Relaxed structures: HfTaSe4

Sheets with different numbers of (100) layers were taken from layered HfTaSe4, stacked as in the bulk. Indices refer to the conventional cell of the ordered crystal (P2/m). On the hexagonal axes of the simpler crystal in which Hf and Ta aren't told apart, (100) is of the type {0001}. Each sheet stands free in vacuum, and its atoms and in-plane lattice relaxed.

HfTaSe4 (P2/m), relaxed in vdW-DF-cx (SIESTA):
{"group": "P2/m", "cell": {"a": 6.19, "b": 3.599, "c": 6.258, "beta": 90.1}, "sites": [["Hf", "1f", 0, 0.5, 0.5], ["Se", "2m", 0.2643, 0, 0.327], ["Se", "2n", 0.2622, 0.5, 0.839], ["Ta", "1a", 0, 0, 0]]}

A sheet of HfTaSe4 (P2/m), 1 layer, relaxed in PBE+D3(BJ) (GPAW):
6
Lattice="3.5804 0 0 0 6.2197 0 0 0 16.2804" pbc="T T F"
Se 1.79 0.995 6.518
Se 0 4.187 6.5
Ta 0 0 8.14
Hf 1.79 3.11 8.14
Se 0 2.033 9.78
Se 1.79 5.224 9.763

A sheet of HfTaSe4 (P2/m), 1 layer, relaxed in vdW-DF-cx (SIESTA):
6
Lattice="3.6059 0 0 0 6.2657 0 0 0 16.2804" pbc="T T F"
Se 1.803 1.009 6.519
Se 0 4.215 6.508
Ta 0 0 8.14
Hf 1.803 3.133 8.14
Se 0 2.05 9.772
Se 1.803 5.257 9.761

A sheet of HfTaSe4 (P2/m), 2 layers, relaxed in PBE+D3(BJ) (GPAW):
12
Lattice="3.5711 0 0 0 6.2021 0 0 0 22.3664" pbc="T T F"
Se 1.786 0.989 6.509
Se 0 4.176 6.488
Ta 0 0.002 8.143
Hf 1.786 3.101 8.13
Se 0 2.027 9.773
Se 1.786 5.204 9.759
Se 1.786 1.002 12.607
Se 0 4.179 12.593
Ta 0 0.002 14.224
Hf 1.786 3.104 14.237
Se 0 2.03 15.879
Se 1.786 5.217 15.858

A sheet of HfTaSe4 (P2/m), 2 layers, relaxed in vdW-DF-cx (SIESTA):
12
Lattice="3.6031 0 0 0 6.2596 0 0 0 22.3664" pbc="T T F"
Se 1.802 1.002 6.475
Se 0 4.21 6.461
Ta 0 0 8.104
Hf 1.802 3.127 8.093
Se 0 2.046 9.729
Se 1.802 5.246 9.718
Se 1.802 1.017 12.648
Se 0 4.218 12.637
Ta 0 0.004 14.262
Hf 1.802 3.136 14.274
Se 0 2.054 15.905
Se 1.802 5.261 15.892

A sheet of HfTaSe4 (P2/m), 3 layers, relaxed in PBE+D3(BJ) (GPAW):
18
Lattice="3.5679 0 0 0 6.1972 0 0 0 28.4525" pbc="T T F"
Se 1.784 0.994 6.505
Se 0 4.178 6.484
Ta 0 0.006 8.141
Hf 1.784 3.103 8.128
Se 0 2.03 9.772
Se 1.784 5.203 9.758
Se 1.784 0.999 12.602
Se 0 4.177 12.584
Ta 0 0.004 14.226
Hf 1.784 3.102 14.226
Se 0 2.028 15.868
Se 1.784 5.206 15.851
Se 1.784 1.001 18.694
Se 0 4.175 18.68
Ta 0 0.001 20.311
Hf 1.784 3.102 20.324
Se 1.784 5.211 21.947
Se 0 2.027 21.968

A sheet of HfTaSe4 (P2/m), 3 layers, relaxed in vdW-DF-cx (SIESTA):
18
Lattice="3.6023 0 0 0 6.2589 0 0 0 28.4525" pbc="T T F"
Se 1.801 1.009 6.44
Se 0 4.217 6.425
Ta 0 0.007 8.07
Hf 1.801 3.134 8.057
Se 0 2.053 9.694
Se 1.801 5.252 9.683
Se 1.801 1.012 12.605
Se 0 4.216 12.591
Ta 0 0.004 14.226
Hf 1.801 3.133 14.226
Se 1.801 5.255 15.847
Se 0 2.051 15.861
Se 1.801 1.014 18.769
Se 0 4.214 18.758
Ta 0 0.001 20.382
Hf 1.801 3.133 20.396
Se 0 2.05 22.028
Se 1.801 5.258 22.012
